Relaxed structures: V3Au

In V3Au, one Au atom in 8 was replaced by Ti, Ge or As. All runs used one cell of 32 atoms, in which the atoms and the lattice relaxed.

Ti substituting for Au in V3Au (Pm-3n), 1 in 8, relaxed in r2SCAN:
{"group": "Im-3", "cell": {"a": 9.679}, "sites": [["Au", "6b", 0, 0, 0.5], ["Au", "8c", 0.25, 0.25, 0.25], ["Ti", "2a", 0, 0, 0], ["V", "24g", 0, 0.2445, 0.1265], ["V", "24g", 0, 0.2519, 0.3763]]}

Ti substituting for Au in V3Au (Pm-3n), 1 in 8, relaxed in PBEsol:
{"group": "Im-3", "cell": {"a": 9.613}, "sites": [["Au", "6b", 0, 0, 0.5], ["Au", "8c", 0.25, 0.25, 0.25], ["Ti", "2a", 0, 0, 0], ["V", "24g", 0, 0.2454, 0.1253], ["V", "24g", 0, 0.2515, 0.376]]}

Ti substituting for Au in V3Au (Pm-3n), 1 in 8, relaxed in r2SCAN+SOC:
{"group": "Im-3", "cell": {"a": 9.668}, "sites": [["Au", "6b", 0, 0, 0.5], ["Au", "8c", 0.25, 0.25, 0.25], ["Ti", "2a", 0, 0, 0], ["V", "24g", 0, 0.2451, 0.1262], ["V", "24g", 0, 0.2516, 0.3764]]}

Ti substituting for Au in V3Au (Pm-3n), 1 in 8, relaxed in HSE06:
{"group": "Im-3", "cell": {"a": 9.648}, "sites": [["Au", "6b", 0, 0, 0.5], ["Au", "8c", 0.25, 0.25, 0.25], ["Ti", "2a", 0, 0, 0], ["V", "24g", 0, 0.2413, 0.1281], ["V", "24g", 0, 0.2515, 0.3773]]}

Ti substituting for Au in V3Au (Pm-3n), 1 in 8, relaxed in HISS:
{"group": "Im-3", "cell": {"a": 9.624}, "sites": [["Au", "6b", 0, 0, 0.5], ["Au", "8c", 0.25, 0.25, 0.25], ["Ti", "2a", 0, 0, 0], ["V", "24g", 0, 0.2402, 0.1296], ["V", "24g", 0, 0.251, 0.3767]]}

Ge substituting for Au in V3Au (Pm-3n), 1 in 8, relaxed in r2SCAN:
{"group": "Im-3", "cell": {"a": 9.653}, "sites": [["Au", "6b", 0, 0, 0.5], ["Au", "8c", 0.25, 0.25, 0.25], ["Ge", "2a", 0, 0, 0], ["V", "24g", 0, 0.2407, 0.1261], ["V", "24g", 0, 0.2522, 0.3769]]}

Ge substituting for Au in V3Au (Pm-3n), 1 in 8, relaxed in PBEsol:
{"group": "Im-3", "cell": {"a": 9.59}, "sites": [["Au", "6b", 0, 0, 0.5], ["Au", "8c", 0.25, 0.25, 0.25], ["Ge", "2a", 0, 0, 0], ["V", "24g", 0, 0.2414, 0.1262], ["V", "24g", 0, 0.2519, 0.3769]]}

Ge substituting for Au in V3Au (Pm-3n), 1 in 8, relaxed in r2SCAN+SOC:
{"group": "Im-3", "cell": {"a": 9.643}, "sites": [["Au", "6b", 0, 0, 0.5], ["Au", "8c", 0.25, 0.25, 0.25], ["Ge", "2a", 0, 0, 0], ["V", "24g", 0, 0.2409, 0.1265], ["V", "24g", 0, 0.252, 0.3773]]}

Ge substituting for Au in V3Au (Pm-3n), 1 in 8, relaxed in HSE06:
{"group": "Im-3", "cell": {"a": 9.621}, "sites": [["Au", "6b", 0, 0, 0.5], ["Au", "8c", 0.25, 0.25, 0.25], ["Ge", "2a", 0, 0, 0], ["V", "24g", 0, 0.2383, 0.1261], ["V", "24g", 0, 0.2511, 0.3775]]}

Ge substituting for Au in V3Au (Pm-3n), 1 in 8, relaxed in HISS:
{"group": "Im-3", "cell": {"a": 9.593}, "sites": [["Au", "6b", 0, 0, 0.5], ["Au", "8c", 0.25, 0.25, 0.25], ["Ge", "2a", 0, 0, 0], ["V", "24g", 0, 0.2372, 0.1262], ["V", "24g", 0, 0.2507, 0.3773]]}

As substituting for Au in V3Au (Pm-3n), 1 in 8, relaxed in r2SCAN:
{"group": "Im-3", "cell": {"a": 9.649}, "sites": [["As", "2a", 0, 0, 0], ["Au", "6b", 0, 0, 0.5], ["Au", "8c", 0.25, 0.25, 0.25], ["V", "24g", 0, 0.2405, 0.1258], ["V", "24g", 0, 0.2521, 0.3768]]}

As substituting for Au in V3Au (Pm-3n), 1 in 8, relaxed in PBEsol:
{"group": "Im-3", "cell": {"a": 9.585}, "sites": [["As", "2a", 0, 0, 0], ["Au", "6b", 0, 0, 0.5], ["Au", "8c", 0.25, 0.25, 0.25], ["V", "24g", 0, 0.2408, 0.1259], ["V", "24g", 0, 0.2519, 0.3771]]}

As substituting for Au in V3Au (Pm-3n), 1 in 8, relaxed in r2SCAN+SOC:
{"group": "Im-3", "cell": {"a": 9.638}, "sites": [["As", "2a", 0, 0, 0], ["Au", "6b", 0, 0, 0.5], ["Au", "8c", 0.25, 0.25, 0.25], ["V", "24g", 0, 0.2406, 0.1262], ["V", "24g", 0, 0.252, 0.3774]]}

As substituting for Au in V3Au (Pm-3n), 1 in 8, relaxed in HSE06:
{"group": "Im-3", "cell": {"a": 9.616}, "sites": [["As", "2a", 0, 0, 0], ["Au", "6b", 0, 0, 0.5], ["Au", "8c", 0.25, 0.25, 0.25], ["V", "24g", 0, 0.2379, 0.1259], ["V", "24g", 0, 0.2509, 0.3772]]}

As substituting for Au in V3Au (Pm-3n), 1 in 8, relaxed in HISS:
{"group": "Im-3", "cell": {"a": 9.587}, "sites": [["As", "2a", 0, 0, 0], ["Au", "6b", 0, 0, 0.5], ["Au", "8c", 0.25, 0.25, 0.25], ["V", "24g", 0, 0.2368, 0.1261], ["V", "24g", 0, 0.2505, 0.3771]]}
